Relaxed structures: Mo2SBr2

One point defect at a time was put into Mo2SBr2: Br-on-S antisite (6-fold site); Mo interstitial. The perfect cell has 30 atoms. Its lattice was held, and the atoms relaxed.

Mo2SBr2 (Cmcm), relaxed in r2SCAN+rVV10:
{"group": "Cmcm", "cell": {"a": 17.414, "b": 6.62, "c": 11.972}, "sites": [["Br", "8g", 0.1804, 0.2039, 0.25], ["Br", "16h", 0.1511, 0.2556, 0.5647], ["Mo", "8f", 0, 0.2548, 0.5611], ["Mo", "16h", 0.0757, 0.0845, 0.1011], ["S", "4c", 0, 0.0892, 0.75], ["S", "8f", 0, 0.3835, 0.1284]]}

A neutral Br-on-S antisite (6-fold site) in Mo2SBr2 (Cmcm), 30-atom cell, relaxed in r2SCAN+rVV10:
{"group": "Amm2", "cell": {"a": 11.972, "b": 17.414, "c": 6.62}, "sites": [["Br", "2a", 0, 0, 0.8882], ["Br", "4d", 0, 0.1775, 0.1943], ["Br", "4e", 0.5, 0.1836, 0.7935], ["Br", "8f", 0.1935, 0.1513, 0.745], ["Br", "8f", 0.3204, 0.151, 0.2594], ["Mo", "4c", 0.201, 0, 0.7415], ["Mo", "4c", 0.3171, 0, 0.2593], ["Mo", "8f", 0.1579, 0.0755, 0.0841], ["Mo", "8f", 0.3592, 0.076, 0.9183], ["S", "2b", 0.5, 0, 0.1009], ["S", "4c", 0.1254, 0, 0.3836], ["S", "4c", 0.3874, 0, 0.6197]]}

A neutral Br-on-S antisite (6-fold site) in Mo2SBr2 (Cmcm), 30-atom cell, relaxed in rVV10:
{"group": "Amm2", "cell": {"a": 12.132, "b": 17.376, "c": 6.69}, "sites": [["Br", "2a", 0, 0, 0.8868], ["Br", "4d", 0, 0.1807, 0.1956], ["Br", "4e", 0.5, 0.1869, 0.7908], ["Br", "8f", 0.1936, 0.1539, 0.7436], ["Br", "8f", 0.3213, 0.1535, 0.2615], ["Mo", "4c", 0.2015, 0, 0.7401], ["Mo", "4c", 0.3175, 0, 0.2608], ["Mo", "8f", 0.1581, 0.0771, 0.0847], ["Mo", "8f", 0.3599, 0.0776, 0.9178], ["S", "2b", 0.5, 0, 0.1016], ["S", "4c", 0.125, 0, 0.3833], ["S", "4c", 0.388, 0, 0.6198]]}

A neutral Mo interstitial in Mo2SBr2 (Cmcm), 30-atom cell, relaxed in r2SCAN+rVV10:
31
Lattice="0 -6.6196 0 -8.7072 3.3098 0 0 0 -11.9722" pbc="T T T"
Mo -8.663 -1.558 -11.308
Br -2.59 -4.896 -11.219
Br -5.969 -1.611 -11.188
Mo -1.267 -0.5 -10.765
Mo -7.387 2.746 -10.821
S -0.016 -2.502 -10.473
S -8.576 -2.765 -8.979
Br -3.106 -1.263 -8.979
Mo -7.582 -0.602 -8.979
Br -5.658 1.636 -8.979
S -0.016 -2.502 -7.485
Mo -1.267 -0.5 -7.193
Mo -7.387 2.746 -7.137
Br -5.969 -1.611 -6.77
Br -2.59 -4.896 -6.74
Mo -8.663 -1.558 -6.65
Br -2.613 -1.678 -5.217
Mo -8.683 1.623 -5.193
Br -6.05 1.616 -5.125
Mo -1.318 -6.061 -4.724
Mo -7.363 -2.742 -4.729
S -8.695 -0.775 -4.404
Br -3.147 -5.219 -2.993
Br -5.527 -1.911 -2.993
S -8.701 2.704 -2.993
S -8.695 -0.775 -1.582
Mo -1.318 -6.061 -1.262
Mo -7.363 -2.742 -1.257
Br -6.05 1.616 -0.861
Br -2.613 -1.678 -0.769
Mo -8.683 1.623 -0.793

A neutral Mo interstitial in Mo2SBr2 (Cmcm), 30-atom cell, relaxed in rVV10:
31
Lattice="0 -6.6896 0 -8.6878 3.3448 0 0 0 -12.1318" pbc="T T T"
Mo -8.65 -1.563 -11.468
Br -2.634 -4.941 -11.37
Br -5.905 -1.616 -11.35
Mo -7.346 2.776 -10.965
Mo -1.291 -0.508 -10.908
S -0.017 -2.527 -10.614
S -8.558 -2.8 -9.099
Br -3.146 -1.304 -9.099
Mo -7.559 -0.615 -9.099
Br -5.587 1.657 -9.099
S -0.017 -2.527 -7.584
Mo -1.291 -0.508 -7.289
Mo -7.346 2.776 -7.232
Br -2.634 -4.941 -6.828
Br -5.905 -1.616 -6.847
Mo -8.65 -1.563 -6.73
Br -2.65 -1.71 -5.279
Mo -8.662 1.631 -5.256
Br -5.991 1.624 -5.187
Mo -1.343 -6.123 -4.778
Mo -7.319 -2.766 -4.783
S -8.678 -0.785 -4.452
Br -3.196 -5.257 -3.033
Br -5.459 -1.912 -3.033
S -8.682 2.727 -3.033
S -8.678 -0.785 -1.613
Mo -1.343 -6.123 -1.288
Mo -7.319 -2.766 -1.283
Br -5.991 1.624 -0.879
Br -2.65 -1.71 -0.787
Mo -8.662 1.631 -0.81
